Relaxed structures: TiPd3

Biaxial strain was applied to TiPd3 in the (111) plane. Positive strain is tensile. The atoms and the rest of the lattice relaxed, so that the only stress is the imposed one.

TiPd3 (Pm-3m), -2.4% biaxial strain in the (111) plane, relaxed in r2SCAN (our DFT code):
{"group": "R-3m", "cell": {"a": 5.373, "c": 6.854}, "sites": [["Pd", "9e", 0, 0.5, 0], ["Ti", "3a", 0, 0, 0]]}

TiPd3 (Pm-3m), -2.4% biaxial strain in the (111) plane, relaxed in PBEsol (VASP):
{"group": "R-3m", "cell": {"a": 5.336, "c": 6.803}, "sites": [["Pd", "9e", 0, 0.5, 0], ["Ti", "3a", 0, 0, 0]]}

TiPd3 (Pm-3m), -2.4% biaxial strain in the (111) plane, relaxed in LDA (our DFT code):
{"group": "R-3m", "cell": {"a": 5.29, "c": 6.747}, "sites": [["Pd", "9e", 0, 0.5, 0], ["Ti", "3a", 0, 0, 0]]}

TiPd3 (Pm-3m), -2.4% biaxial strain in the (111) plane, relaxed in mBEEF (VASP):
{"group": "R-3m", "cell": {"a": 5.35, "c": 6.82}, "sites": [["Pd", "9e", 0, 0.5, 0], ["Ti", "3a", 0, 0, 0]]}

TiPd3 (Pm-3m), -2.4% biaxial strain in the (111) plane, relaxed in HSE06 (our DFT code):
{"group": "R-3m", "cell": {"a": 5.363, "c": 6.843}, "sites": [["Pd", "9e", 0, 0.5, 0], ["Ti", "3a", 0, 0, 0]]}

TiPd3 (Pm-3m), -2.4% biaxial strain in the (111) plane, relaxed in optB88-vdW (CP2K):
{"group": "R-3m", "cell": {"a": 5.425, "c": 6.919}, "sites": [["Pd", "9e", 0, 0.5, 0], ["Ti", "3a", 0, 0, 0]]}

TiPd3 (Pm-3m), -1.2% biaxial strain in the (111) plane, relaxed in r2SCAN (our DFT code):
{"group": "R-3m", "cell": {"a": 5.439, "c": 6.797}, "sites": [["Pd", "9e", 0, 0.5, 0], ["Ti", "3a", 0, 0, 0]]}

TiPd3 (Pm-3m), -1.2% biaxial strain in the (111) plane, relaxed in PBEsol (VASP):
{"group": "R-3m", "cell": {"a": 5.402, "c": 6.749}, "sites": [["Pd", "9e", 0, 0.5, 0], ["Ti", "3a", 0, 0, 0]]}

TiPd3 (Pm-3m), -1.2% biaxial strain in the (111) plane, relaxed in LDA (our DFT code):
{"group": "R-3m", "cell": {"a": 5.355, "c": 6.692}, "sites": [["Pd", "9e", 0, 0.5, 0], ["Ti", "3a", 0, 0, 0]]}

TiPd3 (Pm-3m), -1.2% biaxial strain in the (111) plane, relaxed in mBEEF (VASP):
{"group": "R-3m", "cell": {"a": 5.416, "c": 6.767}, "sites": [["Pd", "9e", 0, 0.5, 0], ["Ti", "3a", 0, 0, 0]]}

TiPd3 (Pm-3m), -1.2% biaxial strain in the (111) plane, relaxed in HSE06 (our DFT code):
{"group": "R-3m", "cell": {"a": 5.429, "c": 6.786}, "sites": [["Pd", "9e", 0, 0.5, 0], ["Ti", "3a", 0, 0, 0]]}

TiPd3 (Pm-3m), -1.2% biaxial strain in the (111) plane, relaxed in optB88-vdW (CP2K):
{"group": "R-3m", "cell": {"a": 5.491, "c": 6.863}, "sites": [["Pd", "9e", 0, 0.5, 0], ["Ti", "3a", 0, 0, 0]]}

TiPd3 (Pm-3m), +1.2% biaxial strain in the (111) plane, relaxed in r2SCAN (our DFT code):
{"group": "R-3m", "cell": {"a": 5.571, "c": 6.689}, "sites": [["Pd", "9e", 0, 0.5, 0], ["Ti", "3a", 0, 0, 0]]}

TiPd3 (Pm-3m), +1.2% biaxial strain in the (111) plane, relaxed in PBEsol (VASP):
{"group": "R-3m", "cell": {"a": 5.533, "c": 6.644}, "sites": [["Pd", "9e", 0, 0.5, 0], ["Ti", "3a", 0, 0, 0]]}

TiPd3 (Pm-3m), +1.2% biaxial strain in the (111) plane, relaxed in LDA (our DFT code):
{"group": "R-3m", "cell": {"a": 5.485, "c": 6.586}, "sites": [["Pd", "9e", 0, 0.5, 0], ["Ti", "3a", 0, 0, 0]]}

TiPd3 (Pm-3m), +1.2% biaxial strain in the (111) plane, relaxed in mBEEF (VASP):
{"group": "R-3m", "cell": {"a": 5.547, "c": 6.661}, "sites": [["Pd", "9e", 0, 0.5, 0], ["Ti", "3a", 0, 0, 0]]}

TiPd3 (Pm-3m), +1.2% biaxial strain in the (111) plane, relaxed in HSE06 (our DFT code):
{"group": "R-3m", "cell": {"a": 5.561, "c": 6.677}, "sites": [["Pd", "9e", 0, 0.5, 0], ["Ti", "3a", 0, 0, 0]]}

TiPd3 (Pm-3m), +1.2% biaxial strain in the (111) plane, relaxed in optB88-vdW (CP2K):
{"group": "R-3m", "cell": {"a": 5.625, "c": 6.753}, "sites": [["Pd", "9e", 0, 0.5, 0], ["Ti", "3a", 0, 0, 0]]}

TiPd3 (Pm-3m), +2.4% biaxial strain in the (111) plane, relaxed in r2SCAN (our DFT code):
{"group": "R-3m", "cell": {"a": 5.637, "c": 6.635}, "sites": [["Pd", "9e", 0, 0.5, 0], ["Ti", "3a", 0, 0, 0]]}

TiPd3 (Pm-3m), +2.4% biaxial strain in the (111) plane, relaxed in PBEsol (VASP):
{"group": "R-3m", "cell": {"a": 5.598, "c": 6.593}, "sites": [["Pd", "9e", 0, 0.5, 0], ["Ti", "3a", 0, 0, 0]]}

TiPd3 (Pm-3m), +2.4% biaxial strain in the (111) plane, relaxed in LDA (our DFT code):
{"group": "R-3m", "cell": {"a": 5.55, "c": 6.532}, "sites": [["Pd", "9e", 0, 0.5, 0], ["Ti", "3a", 0, 0, 0]]}

TiPd3 (Pm-3m), +2.4% biaxial strain in the (111) plane, relaxed in mBEEF (VASP):
{"group": "R-3m", "cell": {"a": 5.613, "c": 6.609}, "sites": [["Pd", "9e", 0, 0.5, 0], ["Ti", "3a", 0, 0, 0]]}

TiPd3 (Pm-3m), +2.4% biaxial strain in the (111) plane, relaxed in HSE06 (our DFT code):
{"group": "R-3m", "cell": {"a": 5.627, "c": 6.624}, "sites": [["Pd", "9e", 0, 0.5, 0], ["Ti", "3a", 0, 0, 0]]}

TiPd3 (Pm-3m), +2.4% biaxial strain in the (111) plane, relaxed in optB88-vdW (CP2K):
{"group": "R-3m", "cell": {"a": 5.692, "c": 6.698}, "sites": [["Pd", "9e", 0, 0.5, 0], ["Ti", "3a", 0, 0, 0]]}

TiPd3 (Pm-3m), +2.4% biaxial strain in the (111) plane, other dimensions held, relaxed in r2SCAN (our DFT code):
{"group": "R-3m", "cell": {"a": 5.637, "c": 6.743}, "sites": [["Pd", "9e", 0, 0.5, 0], ["Ti", "3a", 0, 0, 0]]}

TiPd3 (Pm-3m), +2.4% biaxial strain in the (111) plane, other dimensions held, relaxed in PBEsol (VASP):
{"group": "R-3m", "cell": {"a": 5.598, "c": 6.696}, "sites": [["Pd", "9e", 0, 0.5, 0], ["Ti", "3a", 0, 0, 0]]}

TiPd3 (Pm-3m), +2.4% biaxial strain in the (111) plane, other dimensions held, relaxed in LDA (our DFT code):
{"group": "R-3m", "cell": {"a": 5.55, "c": 6.638}, "sites": [["Pd", "9e", 0, 0.5, 0], ["Ti", "3a", 0, 0, 0]]}

TiPd3 (Pm-3m), +2.4% biaxial strain in the (111) plane, other dimensions held, relaxed in mBEEF (VASP):
{"group": "R-3m", "cell": {"a": 5.613, "c": 6.714}, "sites": [["Pd", "9e", 0, 0.5, 0], ["Ti", "3a", 0, 0, 0]]}

TiPd3 (Pm-3m), +2.4% biaxial strain in the (111) plane, other dimensions held, relaxed in HSE06 (our DFT code):
{"group": "R-3m", "cell": {"a": 5.627, "c": 6.73}, "sites": [["Pd", "9e", 0, 0.5, 0], ["Ti", "3a", 0, 0, 0]]}

TiPd3 (Pm-3m), +2.4% biaxial strain in the (111) plane, other dimensions held, relaxed in optB88-vdW (CP2K):
{"group": "R-3m", "cell": {"a": 5.692, "c": 6.807}, "sites": [["Pd", "9e", 0, 0.5, 0], ["Ti", "3a", 0, 0, 0]]}
